Relaxed structures: MgSiO3

Biaxial strain was applied to MgSiO3 in the (001) plane. Positive strain is tensile. Indices refer to the conventional cell of the ordered crystal (C2/m). The atoms and the rest of the lattice relaxed, so that the only stress is the imposed one.

MgSiO3 (C2/m), +1.5% biaxial strain in the (001) plane, relaxed in PBEsol (VASP):
{"group": "C2/m", "cell": {"a": 12.714, "b": 2.946, "c": 5.576, "beta": 100.24}, "sites": [["Mg", "4i", 0.16, 0.5, 0.3174], ["O", "4i", 0.0228, 0.5, 0.7475], ["O", "4i", 0.1482, 0, 0.0754], ["O", "4i", 0.1688, 0, 0.5852], ["Si", "4i", 0.093, 0, 0.7938]]}

MgSiO3 (C2/m), +3% biaxial strain in the (001) plane, relaxed in PBEsol (VASP):
{"group": "C2/m", "cell": {"a": 12.902, "b": 2.989, "c": 5.546, "beta": 100.09}, "sites": [["Mg", "4i", 0.1605, 0.5, 0.3187], ["O", "4i", 0.0258, 0.5, 0.7485], ["O", "4i", 0.1472, 0, 0.0781], ["O", "4i", 0.1694, 0, 0.5859], ["Si", "4i", 0.0935, 0, 0.7944]]}

MgSiO3 (C2/m), +4.5% biaxial strain in the (001) plane, relaxed in PBEsol (VASP):
{"group": "C2/m", "cell": {"a": 13.09, "b": 3.033, "c": 5.515, "beta": 99.82}, "sites": [["Mg", "4i", 0.1617, 0.5, 0.3202], ["O", "4i", 0.0296, 0.5, 0.7499], ["O", "4i", 0.1465, 0, 0.0814], ["O", "4i", 0.1704, 0, 0.5869], ["Si", "4i", 0.0945, 0, 0.7955]]}

MgSiO3 (C2/m), +4.5% biaxial strain in the (001) plane, other dimensions held, relaxed in PBEsol (VASP):
{"group": "C2/m", "cell": {"a": 13.09, "b": 3.033, "c": 5.615, "beta": 100.79}, "sites": [["Mg", "4i", 0.1605, 0.5, 0.319], ["O", "4i", 0.0301, 0.5, 0.7493], ["O", "4i", 0.1469, 0, 0.0799], ["O", "4i", 0.1699, 0, 0.5878], ["Si", "4i", 0.0957, 0, 0.7953]]}
